Crystal record: Sn2BiNbO6 (Amm2)

Sn2BiNbO6 was built from Ba2BiNbO6 (Amm2; itself made from BaTiO3 by substitution) by replacing Ba by Sr, then replacing Sr by Sn.

How was it computed?
The geometry is from r2SCAN (our DFT code, 500 eV cutoff) under symmetry constraints. Single-point runs followed with the hybrid HSE06@PBE (GPAW). Values from PBEsol (our DFT code) follow a separate relaxation.

Computing times, on virtual CPUs of a shared Intel Xeon (Granite Rapids) server
Method | k-points | One run
r2SCAN (our DFT code) | 4×5×5 | 64 s on 1 CPU
r2SCAN (VASP) | 4×5×5 | not given
PBEsol (our DFT code) | 4×5×5 | 36 s on 1 CPU
mBJ (VASP) | 4×5×5 | not given
r2SCAN+rVV10 (our DFT code) | 4×5×5 | 49 s on 1 CPU
HSE06@PBE (GPAW) | 2×3×3 | not given
One run is the wall time to compute the 10-atom cell from scratch, at fixed geometry with those k-points, plus any analysis of its bands, orbitals and charges, which differs between methods.

The cell's proportions changed by 65% as it relaxed. A machine-learned potential finds that this structure, once disturbed, distorts and gains at least 22 meV per atom. Spin-orbit coupling is left out of the properties listed below, though the crystal holds Bi.

What does the calculation predict?
Property | Method and value
Band gap (eV) | r2SCAN gives 2.78, HSE06@PBE gives 3.39, PBEsol gives 2.19
Formation energy (eV/atom) | r2SCAN gives −1.747, PBEsol gives −1.670
Volume per atom (Å³) | r2SCAN gives 16.58, PBEsol gives 16.37
Mean static permittivity | PBEsol gives 41.7
Long-wavelength refractive index | PBEsol gives 2.46
Highest TO phonon at Γ (cm⁻¹) | PBEsol gives 780

In r2SCAN the gap is nearly direct; the valence edge is mainly O p.

What is known of its stability?
At 0 K, PBEsol finds it unstable against strain.

Where are the atoms?
The crystal is orthorhombic (Amm2). Its primitive cell in extended XYZ format, in Å:
10
Lattice="7.9479 0 0 0 3.3139 3.1472 0 -3.3139 3.1472" pbc="T T T"
O 0 1.458 4.468
O 0 -1.458 4.468
O 6.143 0 2.643
O 3.974 -1.252 1.326
O 3.974 1.252 1.326
O 1.805 0 2.643
Nb 0 0 3.406
Sn 5.678 0 0.607
Sn 2.27 0 0.607
Bi 3.974 0 3.43

Nb has 4 O at 1.80 to 1.96 Å; Sn has 3 O at 2.09 to 2.23 Å; Bi has 6 O at 2.31 to 2.45 Å.